Computed properties of Ca6PdSb2Au3 (Immm)

This crystal was derived from Ca2PdAu (Fm-3m) by replacing 66.7% of the Pd by Sb in an ordered pattern.

We optimised the atoms and lattice with plane-wave r2SCAN, keeping the symmetry. For comparison we relaxed it with PBEsol, the machine-learned potential MACE-MPA-0 and r2SCAN+D3(BJ).

Computing times, on virtual CPUs of a shared AMD EPYC server
Method | k-points | One run
r2SCAN | 6×6×6 | 2.8 min on 1 CPU
PBEsol | 6×6×6 | 77 s on 1 CPU
r2SCAN+D3(BJ) | 6×6×6 | 1.7 min on 1 CPU
MACE-MPA-0 | n/a | under 1 s on 1 CPU
One run is the wall time to compute the 12-atom cell from scratch, at fixed geometry with those k-points, plus any analysis of its bands, orbitals and charges, which differs between methods.

The density of states is a broadened average over interpolated bands, and can be 20% or more from the value at the Fermi level itself.

data_Ca6PdSb2Au3
_symmetry_space_group_name_H-M 'Immm'
_symmetry_Int_Tables_number 71
_cell_length_a 5.114
_cell_length_b 7.413
_cell_length_c 16.016
_cell_angle_alpha 90
_cell_angle_beta 90
_cell_angle_gamma 90
loop_
_atom_site_label
_atom_site_fract_x
_atom_site_fract_y
_atom_site_fract_z
Ca1 0 0.2437 0.3405
Ca2 0 0.2483 0
Sb1 0 0 0.1738
Pd1 0 0 0.5
Au1 0 0.5 0.1423
Au2 0.5 0 0

Formation energy (eV/atom): r2SCAN gives −0.927, PBEsol gives −0.827, MACE-MPA-0 gives −0.848, r2SCAN+D3(BJ) gives −0.937
Volume per atom (Å³): r2SCAN gives 25.30, PBEsol gives 24.16, MACE-MPA-0 gives 25.75, r2SCAN+D3(BJ) gives 24.54
Bulk modulus (GPa): PBEsol gives 49, MACE-MPA-0 gives 42
Density of states within 0.4 eV of E_F (states/eV per atom): r2SCAN gives 0.29, PBEsol gives 0.32, r2SCAN+D3(BJ) gives 0.29
Shear modulus (GPa): PBEsol gives 26, MACE-MPA-0 gives 20
Debye temperature from elasticity (K): PBEsol gives 223, MACE-MPA-0 gives 200

It has no band gap in r2SCAN.

At 0 K, r2SCAN finds no imaginary vibration at the zone centre. Its r2SCAN energy of mixing from Ca2PdAu and Ca2SbAu in the Fm-3m structure is +8 meV/atom.